Computed properties of Pd2MgNiO4 (C2/m)

Pd2MgNiO4 was built from Pd2CoNiO4 (C2/m; itself made from PdCoO2 by substitution) by replacing Co by Mg.

We optimised the atoms and lattice with plane-wave PBE in VASP, keeping the symmetry. For comparison we relaxed it with the machine-learned potential PET-OMat-S.

Computing times, on virtual CPUs of a shared Intel Xeon (Granite Rapids) server
Method | k-points | One run
PBE (VASP) | 12×7×12 | not given
r2SCAN (our DFT code) | 12×7×12 | 1.9 min on 6 CPUs
HSE06 (our DFT code) | 7×4×7 | 2.4 min on 16 CPUs
PET-OMat-S | n/a | under 1 s on 1 CPU
One run is the wall time to compute the 8-atom cell from scratch, at fixed geometry with those k-points, plus any analysis of its bands, orbitals and charges, which differs between methods.

The density of states is a broadened average over interpolated bands, and can be 20% or more from the value at the Fermi level itself. The spins were started parallel, and another order may lie lower.

The crystal is monoclinic (C2/m). Its primitive cell in POSCAR format:
Pd2MgNiO4
1.0
0 2.9521 0
-0.7026 0 5.093
6.0096 -1.476 -0.0261
O Mg Ni Pd
4 1 1 2
Direct
0.0843 0.1801 0.1685
0.9157 0.8199 0.8315
0.5856 0.7103 0.1711
0.4144 0.2897 0.8289
0 0.5 0
0.5 0 0
0.7503 0.7748 0.5006
0.2497 0.2252 0.4994

Property | PBE | PET-OMat-S
Formation energy (eV/atom) | −1.120 | n/a
Spin moment per atom (μB) | 0.01 | n/a
Volume per atom (Å³) | 11.29 | 11.55
Bulk modulus (GPa) | n/a | 126
Density of states at E_F (states/eV per atom) | 0.32 | n/a

It has no band gap in PBE, and the states at the Fermi level are mainly Pd d, Ni d and O p.

At 0 K, PET-OMat-S finds no imaginary vibration in a supercell of 32 atoms.